Crystal record: HfRuSi2 (Pmma)

This crystal was built from TiPtSi2 (Pmc21; itself made from TiSi by substitution) by replacing Ti by Hf, then replacing Pt by Ni, then replacing Ni by Ru.

How was it computed?
The geometry is from PBE (VASP, 450 eV cutoff) under symmetry constraints. Values from the machine-learned potential SevenNet-l3i5 follow a separate relaxation.

Computing times, on virtual CPUs of a shared server
Method | k-points | Work | Runs | Total CPU time
PBE (VASP) | 11×9×6 | 6 cells of 8 atoms, relaxed | 36 | 2.8 h
r2SCAN (VASP) | 11×9×6 | 6 cells of 8 atoms, fixed geometry | 6 | 2.2 h
SevenNet-l3i5 | n/a | 6 cells of 8 atoms, relaxed, some with phonons and elastic constants | 138 | 3.4 min
This crystal was computed as one of a series. A total includes any relaxation, mostly from another method's geometry, and further runs for band edges, spin states, other properties or references, whose cells and meshes can differ.

The cell's proportions changed by 36% as it relaxed. A machine-learned potential finds that this structure, once disturbed, distorts and gains at least 8 meV per atom. The density of states is a broadened average over interpolated bands, and can be 20% or more from the value at the Fermi level itself.

Where are the atoms?
The crystal is orthorhombic (Pmma). Its primitive cell in POSCAR format:
HfRuSi2
1.0
3.0085 0 0
0 5.4741 0
0 0 7.6108
Si Hf Ru
4 2 2
Direct
0 0.721 0.5
0.5 0.1386 0.5
0.5 0.8614 0
0 0.279 0
0.5 0.5 0.25
0.5 0.5 0.75
0 0 0.75
0 0 0.25

What does the calculation predict?
Formation energy (eV/atom): PBE gives −0.516, SevenNet-l3i5 gives −0.549
Volume per atom (Å³): PBE gives 15.67, SevenNet-l3i5 gives 15.84
Bulk modulus (GPa): SevenNet-l3i5 gives 147
Density of states at E_F (states/eV per atom): PBE gives 0.55

It has no band gap in PBE, and the states at the Fermi level are mainly Ru d and Hf d.

What is known of its stability?
At 0 K, SevenNet-l3i5 finds it unstable, with imaginary vibration in a supercell of 64 atoms (down to 118i cm⁻¹).